Relaxed structures: Cu2InGaO4

In Cu2InGaO4, one O atom in 24 (site 4 of 4) was replaced by N or F. All runs used one cell of 48 atoms, in which the atoms and the lattice relaxed.

N substituting for O (site 4 of 4) in Cu2InGaO4 (P-6m2), 1 in 24, spin-polarized, relaxed in PBE:
{"group": "P31m", "cell": {"a": 5.522, "c": 23.289}, "sites": [["Cu", "1a", 0, 0, 0], ["Cu", "1a", 0, 0, 0.5012], ["Cu", "2b", "1/3", "2/3", 0.0001], ["Cu", "2b", "1/3", "2/3", 0.5001], ["Cu", "3c", 0, 0.6559, 0.758], ["Cu", "3c", 0, 0.6665, 0.242], ["Ga", "3c", 0, 0.3333, 0.1211], ["Ga", "3c", 0, 0.3335, 0.8791], ["In", "3c", 0, 0.3288, 0.6277], ["In", "3c", 0, 0.333, 0.371], ["N", "1a", 0, 0, 0.5786], ["O", "1a", 0, 0, 0.0798], ["O", "1a", 0, 0, 0.4204], ["O", "1a", 0, 0, 0.9202], ["O", "2b", "1/3", "2/3", 0.0799], ["O", "2b", "1/3", "2/3", 0.4203], ["O", "2b", "1/3", "2/3", 0.5786], ["O", "2b", "1/3", "2/3", 0.9204], ["O", "3c", 0, 0.6574, 0.6795], ["O", "3c", 0, 0.6659, 0.8379], ["O", "3c", 0, 0.6664, 0.3216], ["O", "3c", 0, 0.6667, 0.1623]]}

F substituting for O (site 4 of 4) in Cu2InGaO4 (P-6m2), 1 in 24, relaxed in PBE:
{"group": "P31m", "cell": {"a": 5.531, "c": 23.463}, "sites": [["Cu", "1a", 0, 0, 0.0007], ["Cu", "1a", 0, 0, 0.4934], ["Cu", "2b", "1/3", "2/3", 0.0006], ["Cu", "2b", "1/3", "2/3", 0.4992], ["Cu", "3c", 0, 0.6659, 0.2407], ["Cu", "3c", 0, 0.6773, 0.7603], ["F", "1a", 0, 0, 0.5745], ["Ga", "3c", 0, 0.3332, 0.8808], ["Ga", "3c", 0, 0.3334, 0.1207], ["In", "3c", 0, 0.3359, 0.3686], ["In", "3c", 0, 0.3451, 0.6326], ["O", "1a", 0, 0, 0.0798], ["O", "1a", 0, 0, 0.416], ["O", "1a", 0, 0, 0.9214], ["O", "2b", "1/3", "2/3", 0.0797], ["O", "2b", "1/3", "2/3", 0.4195], ["O", "2b", "1/3", "2/3", 0.5798], ["O", "2b", "1/3", "2/3", 0.9212], ["O", "3c", 0, 0.6665, 0.1616], ["O", "3c", 0, 0.667, 0.3199], ["O", "3c", 0, 0.6674, 0.8393], ["O", "3c", 0, 0.6779, 0.6802]]}
